Relaxed structures: Ga6Te3Se2S

A uniaxial stress strained a sheet of Ga6Te3Se2S along a shortest lattice vector. Positive strain is tensile. The atoms and the rest of the lattice relaxed, so that the only stress is the imposed one.

A sheet of Ga6Te3Se2S, +1.5% uniaxial strain along a shortest lattice vector, relaxed in PBE (VASP):
12
Lattice="6.9441 0 0 -3.4721 5.9071 0 0 0 17.8602" pbc="T T F"
Te 4.626 0 6.502
Te 1.154 1.969 6.502
Te 4.625 3.938 6.453
Ga -1.156 1.985 7.829
Ga 2.344 3.938 7.828
Ga -1.156 5.891 7.829
Ga 5.757 2.017 10.299
Ga 2.371 3.938 10.299
Ga -1.187 5.859 10.299
S 4.624 3.938 11.256
Se 4.623 0 11.387
Se 1.151 1.969 11.387

A sheet of Ga6Te3Se2S, +3% uniaxial strain along a shortest lattice vector, relaxed in PBE (VASP):
12
Lattice="7.0468 0 0 -3.5234 5.8913 0 0 0 17.8602" pbc="T T F"
Te 4.692 0 6.513
Te 1.169 1.964 6.513
Te 4.692 3.928 6.464
Ga -1.161 1.981 7.828
Ga 2.389 3.928 7.827
Ga -1.161 5.874 7.828
Ga 5.839 2.011 10.3
Ga 2.403 3.928 10.3
Ga -1.208 5.844 10.3
S 4.686 3.928 11.243
Se 4.685 0 11.376
Se 1.162 1.963 11.376

A sheet of Ga6Te3Se2S, +6% uniaxial strain along a shortest lattice vector, relaxed in PBE (VASP):
12
Lattice="7.252 0 0 -3.626 5.8653 0 0 0 17.8602" pbc="T T F"
Te 4.826 0 6.536
Te 1.2 1.955 6.536
Te 4.825 3.91 6.489
Ga -1.172 1.972 7.828
Ga 2.479 3.91 7.825
Ga -1.172 5.849 7.828
Ga 5.998 2.002 10.302
Ga 2.461 3.91 10.302
Ga -1.254 5.818 10.302
S 4.814 3.91 11.215
Se 4.814 0.001 11.353
Se 1.188 1.954 11.353

A sheet of Ga6Te3Se2S, +6% uniaxial strain along a shortest lattice vector, other dimensions held, relaxed in PBE (VASP):
12
Lattice="7.252 0 0 -3.626 5.9249 0 0 0 17.8602" pbc="T T F"
Te 4.827 0 6.544
Te 1.201 1.975 6.544
Te 4.827 3.95 6.498
Ga -1.178 1.99 7.827
Ga 2.472 3.95 7.824
Ga -1.178 5.91 7.827
Ga 6 2.023 10.304
Ga 2.462 3.95 10.303
Ga -1.252 5.877 10.304
S 4.818 3.95 11.205
Se 4.817 0.001 11.344
Se 1.191 1.974 11.344
